Relaxed structures: GaAlP2

One point defect at a time was put into GaAlP2: Al vacancy; P vacancy (next to 3 Al and 1 Ga); H interstitial. The perfect cell has 36 atoms. Its lattice was held, and the atoms relaxed.

A neutral Al vacancy in GaAlP2 (P3m1), 36-atom cell, spin-polarized, relaxed in r2SCAN (VASP):
{"group": "R3m", "cell": {"a": 11.557, "c": 19.039}, "sites": [["Al", "3a", 0, 0, 0.5001], ["Al", "3a", 0, 0, 0.8348], ["Al", "18c", 0.0003, 0.3299, 0.1676], ["Ga", "9b", 0.2209, 0.4419, 0.6674], ["Ga", "9b", 0.2218, 0.1109, 0.3303], ["Ga", "9b", 0.2219, 0.111, 0.6669], ["P", "3a", 0, 0, 0.0379], ["P", "3a", 0, 0, 0.3753], ["P", "3a", 0, 0, 0.7098], ["P", "9b", 0.2158, 0.1079, 0.2074], ["P", "9b", 0.2216, 0.1108, 0.5424], ["P", "9b", 0.222, 0.444, 0.5425], ["P", "18c", 0.0003, 0.3325, 0.3758]]}

A neutral P vacancy (next to 3 Al and 1 Ga) in GaAlP2 (P3m1), 36-atom cell, spin-polarized, relaxed in r2SCAN (VASP):
{"group": "R3m", "cell": {"a": 11.557, "c": 19.039}, "sites": [["Al", "9b", 0.1029, 0.2057, 0.0562], ["Al", "9b", 0.1101, 0.5551, 0.3891], ["Al", "9b", 0.1109, 0.2218, 0.3891], ["Ga", "3a", 0, 0, 0.2143], ["Ga", "3a", 0, 0, 0.5558], ["Ga", "3a", 0, 0, 0.8869], ["Ga", "18c", 0.0003, 0.3328, 0.2228], ["P", "3a", 0, 0, 0.4314], ["P", "3a", 0, 0, 0.7628], ["P", "9b", 0.1101, 0.2203, 0.9315], ["P", "9b", 0.1104, 0.2209, 0.2644], ["P", "9b", 0.1108, 0.5554, 0.2641], ["P", "18c", 0.0002, 0.3284, 0.0978]]}

A neutral P vacancy (next to 3 Al and 1 Ga) in GaAlP2 (P3m1), 36-atom cell, spin-polarized, relaxed in PBEsol (VASP):
{"group": "R3m", "cell": {"a": 11.541, "c": 19.004}, "sites": [["Al", "9b", 0.1013, 0.2026, 0.0583], ["Al", "9b", 0.1101, 0.5551, 0.3892], ["Al", "9b", 0.1107, 0.2214, 0.3883], ["Ga", "3a", 0, 0, 0.2116], ["Ga", "3a", 0, 0, 0.5555], ["Ga", "3a", 0, 0, 0.8872], ["Ga", "18c", 0.0001, 0.3339, 0.5562], ["P", "3a", 0, 0, 0.4313], ["P", "3a", 0, 0, 0.7633], ["P", "9b", 0.1098, 0.2197, 0.9326], ["P", "9b", 0.11, 0.22, 0.2629], ["P", "9b", 0.111, 0.5555, 0.2639], ["P", "18c", 0.0004, 0.3287, 0.0978]]}

A neutral H interstitial in GaAlP2 (P3m1), 36-atom cell, relaxed in r2SCAN (VASP):
37
Lattice="5.7784 3.3362 -6.3464 0 6.6723 6.3464 5.7784 -3.3362 6.3464" pbc="T T T"
Al 5.82 3.36 -3.182
P 5.817 3.359 -0.799
H 0.893 0.515 -0.46
Ga 5.834 1.137 0.02
Ga 9.572 1.137 0.037
Ga 3.902 4.484 0.02
Ga 7.742 4.47 0.004
Ga 5.771 7.721 0.037
Ga 2.289 1.322 0.158
P 5.828 1.137 2.395
P 9.667 1.128 2.391
P 3.899 4.479 2.395
P 7.738 4.468 2.381
P 5.81 7.808 2.391
P 2.004 1.157 2.462
Al 3.92 0.019 3.203
Al 7.75 0.009 3.176
Al 1.976 3.385 3.203
Al 5.818 3.359 3.191
Al 9.658 3.359 3.182
Al 3.882 6.707 3.176
Al 7.738 6.684 3.182
P 7.765 0.07 5.546
P 3.943 6.689 5.546
P 3.891 0.003 5.566
P 5.795 3.346 5.566
P 9.633 3.338 5.555
P 1.948 3.368 5.566
P 7.707 6.673 5.555
Ga 5.812 1.113 6.359
Ga 3.87 4.476 6.359
Ga 7.719 4.456 6.38
P 5.814 1.091 8.71
P 3.852 4.49 8.71
P 7.709 4.451 8.762
Al 5.739 3.314 9.431
P 5.425 3.132 11.747

A neutral H interstitial in GaAlP2 (P3m1), 36-atom cell, relaxed in PBEsol (VASP):
37
Lattice="5.7704 3.3315 -6.3347 0 6.663 6.3347 5.7704 -3.3315 6.3347" pbc="T T T"
Al 5.807 3.353 -3.174
P 5.806 3.352 -0.793
H 0.898 0.518 -0.49
Ga 5.824 1.135 0.019
Ga 9.56 1.143 0.042
Ga 3.895 4.476 0.019
Ga 7.728 4.462 0.004
Ga 5.77 7.708 0.042
Ga 2.303 1.33 0.162
P 5.818 1.137 2.386
P 9.653 1.13 2.388
P 3.893 4.47 2.386
P 7.725 4.46 2.372
P 5.805 7.795 2.388
P 1.997 1.153 2.456
Al 3.914 0.019 3.197
Al 7.738 0.009 3.167
Al 1.973 3.381 3.197
Al 5.809 3.354 3.188
Al 9.642 3.359 3.181
Al 3.877 6.697 3.167
Al 7.73 6.671 3.181
P 7.748 0.074 5.537
P 3.939 6.673 5.537
P 3.883 0.006 5.56
P 5.791 3.343 5.563
P 9.621 3.337 5.553
P 1.947 3.359 5.56
P 7.701 6.663 5.553
Ga 5.8 1.115 6.345
Ga 3.865 4.466 6.345
Ga 7.711 4.452 6.372
P 5.805 1.086 8.69
P 7.697 4.444 8.745
P 3.843 4.485 8.69
Al 5.729 3.308 9.405
P 5.412 3.125 11.728
